Monoclinic Zr4GeAs7 from first principles

Zr4GeAs7 was built from Zr4GeSb7 (Pm) by replacing Sb by As.

VASP relaxed the cell in r2SCAN, with PBE PAW potentials (Ge_d, As, Zr_sv), a 500 eV cutoff, Gaussian smearing of 0.1 eV. A copy was also relaxed with PBEsol (VASP) and the machine-learned potential PET-MAD-S 1.6.

Computing times, on virtual CPUs of a shared Intel Xeon server
Method | k-points | One run
r2SCAN (VASP) | 4×8×3 | 3.7 min on 4 CPUs
PBEsol (VASP) | 4×8×3 | 4.9 min on 2 CPUs
PET-MAD-S 1.6 | n/a | under 1 s on 1 CPU
One run is the wall time to compute the 12-atom cell from scratch, at fixed geometry with those k-points, plus any analysis of its bands, orbitals and charges, which differs between methods.

The density of states is a broadened average over interpolated bands, and can be 20% or more from the value at the Fermi level itself.

The crystal is monoclinic, Pm (No. 6), with a = 6.776 Å, b = 3.702 Å, c = 9.148 Å, β = 90.0°. Its sites are Ge 1a (0.626, 0, 0.456); Zr 1a (0.228, 0, 0.342), 1a (0.724, 0, 0.159), 1b (0.773, 1/2, 0.664), 1b (0.273, 1/2, 0.836); As 1a (0.585, 0, 0.850), 1a (0.086, 0, 0.649), 1b (0.411, 1/2, 0.151), 1b (0.904, 1/2, 0.352), 1a (0.121, 0, 0.043), 1b (0.390, 1/2, 0.539), 1b (0.880, 1/2, 0.958).

Method | Formation energy (eV/atom) | Volume per atom (Å³) | Bulk modulus (GPa) | Density of states within 0.4 eV of E_F (states/eV per atom)
r2SCAN | −0.946 | 19.13 | n/a | 0.21
PBEsol | −0.903 | 18.58 | n/a | 0.23
PET-MAD-S 1.6 | −0.916 | 19.26 | 103 | n/a

It has no band gap in r2SCAN, and the states at the Fermi level are mainly As p and Zr d.

At 0 K, PET-MAD-S 1.6 finds no imaginary vibration in a supercell of 48 atoms.